Relaxed structures: TaN

A uniaxial stress strained TaN along [0001]. Positive strain is tensile. The atoms and the rest of the lattice relaxed, so that the only stress is the imposed one.

TaN (P-6m2), +1.5% uniaxial strain along [0001], relaxed in r2SCAN (our DFT code):
{"group": "P-6m2", "cell": {"a": 2.929, "c": 2.928}, "sites": [["N", "1e", "2/3", "1/3", 0], ["Ta", "1b", 0, 0, 0.5]]}

TaN (P-6m2), +1.5% uniaxial strain along [0001], relaxed in PBEsol (our DFT code):
{"group": "P-6m2", "cell": {"a": 2.916, "c": 2.914}, "sites": [["N", "1e", "2/3", "1/3", 0], ["Ta", "1b", 0, 0, 0.5]]}

TaN (P-6m2), +1.5% uniaxial strain along [0001], relaxed in PBE (VASP):
{"group": "P-6m2", "cell": {"a": 2.945, "c": 2.943}, "sites": [["N", "1e", "2/3", "1/3", 0], ["Ta", "1b", 0, 0, 0.5]]}

TaN (P-6m2), +1.5% uniaxial strain along [0001], relaxed in r2SCAN+SOC (our DFT code):
{"group": "P-6m2", "cell": {"a": 2.928, "c": 2.926}, "sites": [["N", "1e", "2/3", "1/3", 0], ["Ta", "1b", 0, 0, 0.5]]}

TaN (P-6m2), +1.5% uniaxial strain along [0001], relaxed in LDA (SIESTA):
{"group": "P-6m2", "cell": {"a": 2.898, "c": 2.894}, "sites": [["N", "1e", "2/3", "1/3", 0], ["Ta", "1b", 0, 0, 0.5]]}

TaN (P-6m2), +3% uniaxial strain along [0001], relaxed in r2SCAN (our DFT code):
{"group": "P-6m2", "cell": {"a": 2.922, "c": 2.971}, "sites": [["N", "1e", "2/3", "1/3", 0], ["Ta", "1b", 0, 0, 0.5]]}

TaN (P-6m2), +3% uniaxial strain along [0001], relaxed in PBEsol (our DFT code):
{"group": "P-6m2", "cell": {"a": 2.909, "c": 2.957}, "sites": [["N", "1e", "2/3", "1/3", 0], ["Ta", "1b", 0, 0, 0.5]]}

TaN (P-6m2), +3% uniaxial strain along [0001], relaxed in PBE (VASP):
{"group": "P-6m2", "cell": {"a": 2.938, "c": 2.987}, "sites": [["N", "1e", "2/3", "1/3", 0], ["Ta", "1b", 0, 0, 0.5]]}

TaN (P-6m2), +3% uniaxial strain along [0001], relaxed in r2SCAN+SOC (our DFT code):
{"group": "P-6m2", "cell": {"a": 2.922, "c": 2.97}, "sites": [["N", "1e", "2/3", "1/3", 0], ["Ta", "1b", 0, 0, 0.5]]}

TaN (P-6m2), +3% uniaxial strain along [0001], relaxed in LDA (SIESTA):
{"group": "P-6m2", "cell": {"a": 2.891, "c": 2.937}, "sites": [["N", "1e", "2/3", "1/3", 0], ["Ta", "1b", 0, 0, 0.5]]}

TaN (P-6m2), +4.5% uniaxial strain along [0001], relaxed in r2SCAN (our DFT code):
{"group": "P-6m2", "cell": {"a": 2.916, "c": 3.014}, "sites": [["N", "1e", "2/3", "1/3", 0], ["Ta", "1b", 0, 0, 0.5]]}

TaN (P-6m2), +4.5% uniaxial strain along [0001], relaxed in PBEsol (our DFT code):
{"group": "P-6m2", "cell": {"a": 2.903, "c": 3.0}, "sites": [["N", "1e", "2/3", "1/3", 0], ["Ta", "1b", 0, 0, 0.5]]}

TaN (P-6m2), +4.5% uniaxial strain along [0001], relaxed in PBE (VASP):
{"group": "P-6m2", "cell": {"a": 2.932, "c": 3.03}, "sites": [["N", "1e", "2/3", "1/3", 0], ["Ta", "1b", 0, 0, 0.5]]}

TaN (P-6m2), +4.5% uniaxial strain along [0001], relaxed in r2SCAN+SOC (our DFT code):
{"group": "P-6m2", "cell": {"a": 2.916, "c": 3.013}, "sites": [["N", "1e", "2/3", "1/3", 0], ["Ta", "1b", 0, 0, 0.5]]}

TaN (P-6m2), +4.5% uniaxial strain along [0001], relaxed in LDA (SIESTA):
{"group": "P-6m2", "cell": {"a": 2.884, "c": 2.979}, "sites": [["N", "1e", "2/3", "1/3", 0], ["Ta", "1b", 0, 0, 0.5]]}

TaN (P-6m2), +4.5% uniaxial strain along [0001], other dimensions held, relaxed in r2SCAN (our DFT code):
{"group": "P-6m2", "cell": {"a": 2.936, "c": 3.014}, "sites": [["N", "1e", "2/3", "1/3", 0], ["Ta", "1b", 0, 0, 0.5]]}

TaN (P-6m2), +4.5% uniaxial strain along [0001], other dimensions held, relaxed in PBEsol (our DFT code):
{"group": "P-6m2", "cell": {"a": 2.924, "c": 3.0}, "sites": [["N", "1e", "2/3", "1/3", 0], ["Ta", "1b", 0, 0, 0.5]]}

TaN (P-6m2), +4.5% uniaxial strain along [0001], other dimensions held, relaxed in PBE (VASP):
{"group": "P-6m2", "cell": {"a": 2.952, "c": 3.03}, "sites": [["N", "1e", "2/3", "1/3", 0], ["Ta", "1b", 0, 0, 0.5]]}

TaN (P-6m2), +4.5% uniaxial strain along [0001], other dimensions held, relaxed in r2SCAN+SOC (our DFT code):
{"group": "P-6m2", "cell": {"a": 2.935, "c": 3.013}, "sites": [["N", "1e", "2/3", "1/3", 0], ["Ta", "1b", 0, 0, 0.5]]}

TaN (P-6m2), +4.5% uniaxial strain along [0001], other dimensions held, relaxed in LDA (SIESTA):
{"group": "P-6m2", "cell": {"a": 2.906, "c": 2.979}, "sites": [["N", "1e", "2/3", "1/3", 0], ["Ta", "1b", 0, 0, 0.5]]}
